Relaxed structures: HfMoSb4

In HfMoSb4, one Sb atom in 32 (next to 3 Hf and 2 Mo) was replaced by As, Sn or Bi. All runs used one cell of 48 atoms, in which the atoms and the lattice relaxed.

HfMoSb4 (Cm), relaxed in PBE0-1/3:
{"group": "Cm", "cell": {"a": 10.225, "b": 3.611, "c": 8.362, "beta": 119.46}, "sites": [["Hf", "2a", 0.001, 0, 0.0011], ["Mo", "2a", 0.1954, 0.5, 0.6172], ["Sb", "2a", 0.0047, 0, 0.3557], ["Sb", "2a", 0.2108, 0.5, 0.2891], ["Sb", "2a", 0.2433, 0, 0.903], ["Sb", "2a", 0.4376, 0, 0.6892]]}

As substituting for Sb (next to 3 Hf and 2 Mo) in HfMoSb4 (Cm), 1 in 32, relaxed in r2SCAN:
48
Lattice="10.2771 0 0.0075 -4.1587 7.3213 7.3233 -4.1587 -7.3213 7.3233" pbc="T T T"
Hf 0.008 0 -0.001
Sb 7.371 0 0.701
Sb -0.658 -1.83 2.248
Sb 4.478 0 2.247
Sb -0.658 1.83 2.248
Mo 6.668 -1.819 2.806
Mo 1.529 0 2.796
Mo 6.668 1.819 2.806
Sb 7.545 -3.666 4.713
Sb 2.405 -1.826 4.712
Sb 7.527 0 4.745
Sb 2.405 1.826 4.712
Sb 7.545 3.666 4.713
Sb 0.042 -3.64 5.236
Sb 5.166 -1.837 5.221
Sb 0.036 0 5.218
Sb 5.166 1.837 5.221
Sb 0.042 3.64 5.236
Hf 0.986 -5.479 7.33
Hf -4.155 -3.655 7.32
Hf 1.027 -1.775 7.346
Hf 1.027 1.775 7.346
Hf -4.155 3.655 7.32
Hf 0.986 5.479 7.33
Hf 6.033 0 7.353
Sb -1.924 -5.483 8.031
Sb 3.217 -3.65 8.041
Sb -1.934 -1.816 8.025
Sb -1.934 1.816 8.025
Sb 3.217 3.65 8.041
Sb -1.924 5.483 8.031
As 3.133 0 8.135
Sb 0.332 -3.642 9.569
Sb -4.825 -1.829 9.58
Sb 0.308 0 9.595
Sb -4.825 1.829 9.58
Sb 0.332 3.642 9.569
Mo -2.637 -3.651 10.125
Mo 2.522 -1.781 10.111
Mo -2.631 0 10.125
Mo 2.522 1.781 10.111
Mo -2.637 3.651 10.125
Sb -1.751 -1.835 12.045
Sb -1.751 1.835 12.045
Sb 3.402 0 12.057
Sb 1.024 -1.828 12.543
Sb 1.024 1.828 12.543
Sb -4.11 0 12.556

As substituting for Sb (next to 3 Hf and 2 Mo) in HfMoSb4 (Cm), 1 in 32, relaxed in PBEsol:
48
Lattice="10.2309 0 0.033 -4.1219 7.1959 7.2467 -4.1219 -7.1959 7.2467" pbc="T T T"
Hf 0.011 0 0.007
Sb 7.352 0 0.681
Sb -0.66 -1.798 2.249
Sb -0.66 1.798 2.249
Sb 4.45 0 2.26
Mo 6.645 -1.775 2.789
Mo 1.531 0 2.767
Mo 6.645 1.775 2.789
Sb 7.521 -3.603 4.679
Sb 2.409 -1.795 4.672
Sb 7.51 0 4.727
Sb 2.409 1.795 4.672
Sb 7.521 3.603 4.679
Sb 0.044 -3.575 5.197
Sb 5.147 -1.803 5.192
Sb 0.041 0 5.174
Sb 5.147 1.803 5.192
Sb 0.044 3.575 5.197
Hf -4.116 -3.592 7.248
Hf -4.116 3.592 7.248
Hf 1.003 -5.385 7.272
Hf 1.044 -1.743 7.286
Hf 6.026 0 7.308
Hf 1.044 1.743 7.286
Hf 1.003 5.385 7.272
Sb -1.883 -5.388 7.924
Sb -1.893 -1.784 7.917
Sb -1.893 1.784 7.917
Sb -1.883 5.388 7.924
Sb 3.236 -3.586 7.952
As 3.158 0 8.049
Sb 3.236 3.586 7.952
Sb 0.349 -3.579 9.508
Sb -4.789 -1.796 9.506
Sb 0.318 0 9.534
Sb -4.789 1.796 9.506
Sb 0.349 3.579 9.508
Mo -2.6 -3.589 10.019
Mo 2.537 -1.738 10.021
Mo -2.591 0 10.022
Mo 2.537 1.738 10.021
Mo -2.6 3.589 10.019
Sb -1.711 -1.806 11.93
Sb -1.711 1.806 11.93
Sb 3.422 0 11.964
Sb 1.041 -1.794 12.441
Sb -4.066 0 12.44
Sb 1.041 1.794 12.441

As substituting for Sb (next to 3 Hf and 2 Mo) in HfMoSb4 (Cm), 1 in 32, relaxed in HSE06:
48
Lattice="10.2359 0 0.0214 -4.1321 7.2401 7.286 -4.1321 -7.2401 7.286" pbc="T T T"
Sb 7.348 0 0.71
Sb -0.651 -1.81 2.259
Sb 4.467 0 2.266
Sb -0.651 1.81 2.259
Mo 6.651 -1.804 2.802
Mo 1.533 0 2.785
Mo 6.651 1.804 2.802
Sb 7.527 -3.624 4.703
Sb 2.406 -1.805 4.692
Sb 7.505 0 4.732
Sb 2.406 1.805 4.692
Sb 7.527 3.624 4.703
Sb 0.036 -3.599 5.202
Sb 5.138 -1.818 5.193
Sb 0.026 0 5.183
Sb 5.138 1.818 5.193
Sb 0.036 3.599 5.202
Hf 0.989 -5.419 7.293
Hf 6.105 -3.615 7.299
Hf 1.029 -1.756 7.309
Hf 6.012 0 7.323
Hf 1.029 1.756 7.309
Hf 6.105 3.615 7.299
Hf 0.989 5.419 7.293
Sb -1.899 -5.423 7.992
Sb 3.222 -3.609 8.007
Sb -1.909 -1.795 7.985
Sb -1.909 1.795 7.985
Sb 3.222 3.609 8.007
Sb -1.899 5.423 7.992
As 3.145 0 8.113
Sb 0.343 -3.602 9.548
Sb 0.343 3.602 9.548
Sb -4.791 -1.81 9.553
Sb 0.325 0 9.575
Sb -4.791 1.81 9.553
Mo -2.605 -3.611 10.076
Mo 2.531 -1.77 10.072
Mo -2.6 0 10.077
Mo 2.531 1.77 10.072
Mo -2.605 3.611 10.076
Sb -1.724 -1.814 11.988
Sb 3.405 0 12.005
Sb -1.724 1.814 11.988
Sb 1.023 -1.808 12.48
Sb -4.093 0 12.485
Sb 1.023 1.808 12.48
Hf -8.26 0 14.566

As substituting for Sb (next to 3 Hf and 2 Mo) in HfMoSb4 (Cm), 1 in 32, relaxed in PBE0-1/3:
48
Lattice="10.1971 0 0.0247 -4.1141 7.2056 7.263 -4.1141 -7.2056 7.263" pbc="T T T"
Sb 7.321 0 0.713
Sb -0.644 -1.801 2.257
Sb 4.454 0 2.265
Sb -0.644 1.801 2.257
Mo 6.63 -1.796 2.798
Mo 1.53 0 2.779
Mo 6.63 1.796 2.798
Sb 7.502 -3.607 4.693
Sb 2.4 -1.796 4.682
Sb 7.482 0 4.724
Sb 2.4 1.796 4.682
Sb 7.502 3.607 4.693
Sb 0.031 -3.583 5.18
Sb 5.114 -1.81 5.173
Sb 0.021 0 5.163
Sb 5.114 1.81 5.173
Sb 0.031 3.583 5.18
Hf 0.985 -5.393 7.267
Hf 6.081 -3.598 7.275
Hf 1.023 -1.751 7.283
Hf 5.988 0 7.298
Hf 1.023 1.751 7.283
Hf 6.081 3.598 7.275
Hf 0.985 5.393 7.267
Sb -1.89 -5.398 7.97
Sb 3.213 -3.593 7.987
Sb -1.899 -1.787 7.962
Sb -1.899 1.787 7.962
Sb 3.213 3.593 7.987
Sb -1.89 5.398 7.97
As 3.137 0 8.09
Sb 0.349 -3.586 9.526
Sb -4.766 -1.801 9.527
Sb 0.331 0 9.548
Sb -4.766 1.801 9.527
Sb 0.349 3.586 9.526
Mo -2.589 -3.594 10.047
Mo 2.527 -1.761 10.044
Mo -2.585 0 10.047
Mo 2.527 1.761 10.044
Mo -2.589 3.594 10.047
Sb -1.711 -1.804 11.954
Sb 3.399 0 11.973
Sb -1.711 1.804 11.954
Sb 1.017 -1.798 12.437
Sb -4.079 0 12.441
Sb 1.017 1.798 12.437
Hf 1.97 0 14.54

Sn substituting for Sb (next to 3 Hf and 2 Mo) in HfMoSb4 (Cm), 1 in 32, relaxed in r2SCAN:
48
Lattice="10.3215 0 -0.005 -4.1855 7.3092 7.3515 -4.1855 -7.3092 7.3515" pbc="T T T"
Hf 10.313 0 0.004
Sb 7.396 0 0.711
Sb -0.662 -1.835 2.257
Sb 4.502 0 2.255
Sb -0.662 1.835 2.257
Mo 6.697 -1.833 2.807
Mo 1.535 0 2.813
Mo 6.697 1.833 2.807
Sb 7.572 -3.655 4.732
Sb 2.415 -1.827 4.732
Sb 7.586 0 4.711
Sb 2.415 1.827 4.732
Sb 7.572 3.655 4.732
Sb 0.027 -3.655 5.241
Sb 5.197 -1.814 5.247
Sb 0.035 0 5.244
Sb 5.197 1.814 5.247
Sb 0.027 3.655 5.241
Hf 0.968 -1.836 7.344
Hf -4.141 0 7.338
Hf 0.968 1.836 7.344
Hf 0.972 -5.484 7.35
Hf -4.186 -3.651 7.355
Hf -4.186 3.651 7.355
Hf 0.972 5.484 7.35
Sn 3.263 0 8.036
Sb -1.951 -5.48 8.065
Sb 3.209 -3.635 8.063
Sb -1.939 -1.827 8.079
Sb -1.939 1.827 8.079
Sb 3.209 3.635 8.063
Sb -1.951 5.48 8.065
Sb 0.311 -3.66 9.612
Sb -4.882 -1.798 9.585
Sb 0.353 0 9.596
Sb -4.882 1.798 9.585
Sb 0.311 3.66 9.612
Mo -2.654 -3.654 10.165
Mo 2.499 -1.841 10.182
Mo -2.662 0 10.169
Mo 2.499 1.841 10.182
Mo -2.654 3.654 10.165
Sb -1.779 -1.824 12.082
Sb 3.372 0 12.083
Sb -1.779 1.824 12.082
Sb 0.996 -1.832 12.604
Sb -4.167 0 12.596
Sb 0.996 1.832 12.604

Sn substituting for Sb (next to 3 Hf and 2 Mo) in HfMoSb4 (Cm), 1 in 32, relaxed in PBEsol:
48
Lattice="10.2809 0 0.032 -4.1428 7.1652 7.2737 -4.1428 -7.1652 7.2737" pbc="T T T"
Hf -0.002 0 0.014
Sb 7.386 0 0.702
Sb -0.66 -1.799 2.263
Sb 4.484 0 2.28
Sb -0.66 1.799 2.263
Mo 6.681 -1.796 2.8
Mo 1.537 0 2.786
Mo 6.681 1.796 2.8
Sb 7.559 -3.582 4.717
Sb 2.421 -1.793 4.701
Sb 7.574 0 4.699
Sb 2.421 1.793 4.701
Sb 7.559 3.582 4.717
Sb 0.032 -3.583 5.2
Sb 5.18 -1.777 5.223
Sb 0.039 0 5.198
Sb 5.18 1.777 5.223
Sb 0.032 3.583 5.2
Hf 0.999 -5.374 7.297
Hf -4.139 -3.577 7.282
Hf 0.994 -1.796 7.29
Hf -4.094 0 7.264
Hf 0.994 1.796 7.29
Hf -4.139 3.577 7.282
Hf 0.999 5.374 7.297
Sn 3.29 0 7.936
Sb -1.898 -5.372 7.962
Sb 3.24 -3.562 7.977
Sb -1.888 -1.791 7.974
Sb -1.888 1.791 7.974
Sb 3.24 3.562 7.977
Sb -1.898 5.372 7.962
Sb -4.83 -1.764 9.516
Sb 0.37 0 9.543
Sb -4.83 1.764 9.516
Sb 0.336 -3.585 9.558
Sb 0.336 3.585 9.558
Mo -2.607 -3.579 10.061
Mo 2.527 -1.801 10.096
Mo -2.613 0 10.068
Mo 2.527 1.801 10.096
Mo -2.607 3.579 10.061
Sb -1.726 -1.789 11.975
Sb 3.407 0 11.993
Sb -1.726 1.789 11.975
Sb 1.026 -1.795 12.503
Sb -4.116 0 12.479
Sb 1.026 1.795 12.503

Sn substituting for Sb (next to 3 Hf and 2 Mo) in HfMoSb4 (Cm), 1 in 32, relaxed in HSE06:
48
Lattice="10.2787 0 0.0063 -4.1602 7.2197 7.3166 -4.1602 -7.2197 7.3166" pbc="T T T"
Hf 10.271 0 0.008
Sb 7.376 0 0.713
Sb -0.657 -1.813 2.27
Sb 4.486 0 2.273
Sb -0.657 1.813 2.27
Mo 6.673 -1.811 2.8
Mo 1.533 0 2.8
Mo 6.673 1.811 2.8
Sb 7.549 -3.61 4.72
Sb 2.411 -1.804 4.712
Sb 7.56 0 4.695
Sb 2.411 1.804 4.712
Sb 7.549 3.61 4.72
Sb 0.016 -3.61 5.206
Sb 5.164 -1.791 5.219
Sb 0.022 0 5.208
Sb 5.164 1.791 5.219
Sb 0.016 3.61 5.206
Hf 0.977 -5.415 7.315
Hf -4.159 -3.606 7.314
Hf 0.971 -1.812 7.309
Hf -4.115 0 7.298
Hf 0.971 1.812 7.309
Hf -4.159 3.606 7.314
Hf 0.977 5.415 7.315
Sb -1.924 -5.413 8.029
Sb 3.214 -3.589 8.032
Sb -1.912 -1.804 8.043
Sn 3.268 0 8.001
Sb -1.912 1.804 8.043
Sb 3.214 3.589 8.032
Sb -1.924 5.413 8.029
Sb 0.319 -3.613 9.595
Sb -4.846 -1.776 9.566
Sb 0.359 0 9.581
Sb -4.846 1.776 9.566
Sb 0.319 3.613 9.595
Mo -2.63 -3.608 10.119
Mo 2.502 -1.82 10.143
Mo -2.634 0 10.125
Mo 2.502 1.82 10.143
Mo -2.63 3.608 10.119
Sb -1.754 -1.802 12.03
Sb 3.376 0 12.034
Sb -1.754 1.802 12.03
Sb 0.99 -1.81 12.54
Sb -4.152 0 12.526
Sb 0.99 1.81 12.54

Bi substituting for Sb (next to 3 Hf and 2 Mo) in HfMoSb4 (Cm), 1 in 32, relaxed in r2SCAN:
48
Lattice="10.3225 0 -0.0004 -4.1826 7.3474 7.333 -4.1826 -7.3474 7.333" pbc="T T T"
Hf -0.002 0 0.003
Sb 7.398 0 0.716
Sb -0.659 -1.836 2.256
Sb 4.503 0 2.259
Sb -0.659 1.836 2.256
Mo 6.695 -1.84 2.808
Mo 1.533 0 2.811
Mo 6.695 1.84 2.808
Sb 7.571 -3.675 4.728
Sb 2.41 -1.839 4.731
Sb 7.582 0 4.717
Sb 2.41 1.839 4.731
Sb 7.571 3.675 4.728
Sb 0.03 -3.686 5.224
Sb 5.202 -1.835 5.231
Sb 0.035 0 5.235
Sb 5.202 1.835 5.231
Sb 0.03 3.686 5.224
Hf 0.977 -5.517 7.337
Hf -4.184 -3.677 7.339
Hf 0.956 -1.866 7.333
Hf -4.137 0 7.33
Hf 0.956 1.866 7.333
Hf -4.184 3.677 7.339
Hf 0.977 5.517 7.337
Sb -1.948 -5.515 8.045
Sb 3.211 -3.678 8.044
Sb -1.943 -1.846 8.049
Bi 3.238 0 7.962
Sb -1.943 1.846 8.049
Sb 3.211 3.678 8.044
Sb -1.948 5.515 8.045
Sb 0.316 -3.683 9.593
Sb -4.836 -1.838 9.587
Sb 0.326 0 9.58
Sb -4.836 1.838 9.587
Sb 0.316 3.683 9.593
Mo -2.646 -3.677 10.142
Mo 2.505 -1.855 10.146
Mo -2.646 0 10.14
Mo 2.505 1.855 10.146
Mo -2.646 3.677 10.142
Sb -1.772 -1.834 12.059
Sb 3.383 0 12.05
Sb -1.772 1.834 12.059
Sb 1.009 -1.838 12.564
Sb -4.154 0 12.557
Sb 1.009 1.838 12.564

Bi substituting for Sb (next to 3 Hf and 2 Mo) in HfMoSb4 (Cm), 1 in 32, relaxed in PBEsol:
48
Lattice="10.2752 0 0.0245 -4.1457 7.2219 7.2545 -4.1457 -7.2219 7.2545" pbc="T T T"
Hf 0 0 0.009
Sb 7.378 0 0.7
Sb -0.66 -1.805 2.259
Sb 4.478 0 2.273
Sb -0.66 1.805 2.259
Mo 6.672 -1.814 2.791
Mo 1.533 0 2.782
Mo 6.672 1.814 2.791
Sb 7.552 -3.611 4.705
Sb 2.413 -1.808 4.691
Sb 7.56 0 4.686
Sb 2.413 1.808 4.691
Sb 7.552 3.611 4.705
Sb 0.035 -3.623 5.181
Sb 5.183 -1.805 5.201
Sb 0.039 0 5.195
Sb 5.183 1.805 5.201
Sb 0.035 3.623 5.181
Hf 0.993 -5.422 7.277
Hf -4.144 -3.614 7.267
Hf 0.973 -1.836 7.273
Hf -4.099 0 7.257
Hf 0.973 1.836 7.273
Hf -4.144 3.614 7.267
Hf 0.993 5.422 7.277
Sb -1.907 -5.42 7.937
Sb 3.229 -3.616 7.946
Sb -1.902 -1.814 7.941
Bi 3.254 0 7.868
Sb -1.902 1.814 7.941
Sb 3.229 3.616 7.946
Sb -1.907 5.42 7.937
Sb 0.325 -3.621 9.53
Sb -4.802 -1.807 9.511
Sb 0.339 0 9.515
Sb -4.802 1.807 9.511
Sb 0.325 3.621 9.53
Mo -2.609 -3.614 10.034
Mo -2.61 0 10.032
Mo -2.609 3.614 10.034
Mo 2.518 -1.831 10.051
Mo 2.518 1.831 10.051
Sb -1.732 -1.801 11.941
Sb 3.397 0 11.94
Sb -1.732 1.801 11.941
Sb -4.115 0 12.437
Sb 1.026 -1.808 12.455
Sb 1.026 1.808 12.455

Bi substituting for Sb (next to 3 Hf and 2 Mo) in HfMoSb4 (Cm), 1 in 32, relaxed in HSE06:
48
Lattice="10.2819 0 0.0143 -4.1557 7.2592 7.297 -4.1557 -7.2592 7.297" pbc="T T T"
Sb 7.376 0 0.721
Sb -0.651 -1.814 2.267
Sb 4.489 0 2.277
Sb -0.651 1.814 2.267
Mo 6.679 -1.818 2.806
Mo 1.538 0 2.802
Mo 6.679 1.818 2.806
Sb 7.553 -3.629 4.719
Sb 2.412 -1.817 4.711
Sb 7.563 0 4.705
Sb 2.412 1.817 4.711
Sb 7.553 3.629 4.719
Sb 0.022 -3.641 5.191
Sb 5.173 -1.813 5.206
Sb 0.028 0 5.203
Sb 5.173 1.813 5.206
Sb 0.022 3.641 5.191
Hf 0.979 -5.451 7.302
Hf 6.121 -3.632 7.311
Hf 0.961 -1.843 7.298
Hf -4.116 0 7.288
Hf 0.961 1.843 7.298
Hf 6.121 3.632 7.311
Hf 0.979 5.451 7.302
Bi 3.243 0 7.932
Sb -1.923 -5.448 8.008
Sb 3.217 -3.635 8.015
Sb -1.917 -1.823 8.014
Sb -1.917 1.823 8.014
Sb 3.217 3.635 8.015
Sb -1.923 5.448 8.008
Sb 0.33 -3.639 9.576
Sb -4.803 -1.815 9.563
Sb 0.341 0 9.563
Sb -4.803 1.815 9.563
Sb 0.33 3.639 9.576
Mo -2.616 -3.633 10.096
Mo 2.517 -1.836 10.108
Mo -2.615 0 10.095
Mo 2.517 1.836 10.108
Mo -2.616 3.633 10.096
Sb -1.744 -1.811 12.005
Sb 3.389 0 12
Sb -1.744 1.811 12.005
Sb 1.008 -1.818 12.502
Sb -4.137 0 12.489
Sb 1.008 1.818 12.502
Hf 1.964 0 14.605

Bi substituting for Sb (next to 3 Hf and 2 Mo) in HfMoSb4 (Cm), 1 in 32, relaxed in PBE0-1/3:
48
Lattice="10.2441 0 0.0168 -4.1386 7.2316 7.2735 -4.1386 -7.2316 7.2735" pbc="T T T"
Sb 7.349 0 0.722
Sb -0.646 -1.807 2.264
Sb 4.476 0 2.273
Sb -0.646 1.807 2.264
Mo 6.658 -1.805 2.8
Mo 1.535 0 2.794
Mo 6.658 1.805 2.8
Sb 7.526 -3.618 4.703
Sb 2.408 -1.811 4.701
Sb 7.543 0 4.698
Sb 2.408 1.811 4.701
Sb 7.526 3.618 4.703
Sb 0.016 -3.626 5.17
Sb 5.15 -1.805 5.185
Sb 0.026 0 5.18
Sb 5.15 1.805 5.185
Sb 0.016 3.626 5.17
Hf 0.975 -5.428 7.275
Hf 6.096 -3.618 7.285
Hf 0.956 -1.835 7.272
Hf -4.103 0 7.26
Hf 0.956 1.835 7.272
Hf 6.096 3.618 7.285
Hf 0.975 5.428 7.275
Bi 3.233 0 7.911
Sb -1.913 -5.426 7.986
Sb 3.207 -3.619 7.995
Sb -1.909 -1.817 7.99
Sb -1.909 1.817 7.99
Sb 3.207 3.619 7.995
Sb -1.913 5.426 7.986
Sb -4.779 -1.808 9.536
Sb 0.341 0 9.537
Sb -4.779 1.808 9.536
Sb 0.336 -3.624 9.551
Sb 0.336 3.624 9.551
Mo -2.601 -3.62 10.066
Mo 2.512 -1.817 10.078
Mo -2.6 0 10.064
Mo 2.512 1.817 10.078
Mo -2.601 3.62 10.066
Sb -1.732 -1.806 11.97
Sb 3.388 0 11.976
Sb -1.732 1.806 11.97
Sb -4.12 0 12.444
Sb 1.001 -1.808 12.459
Sb 1.001 1.808 12.459
Hf 1.958 0 14.557
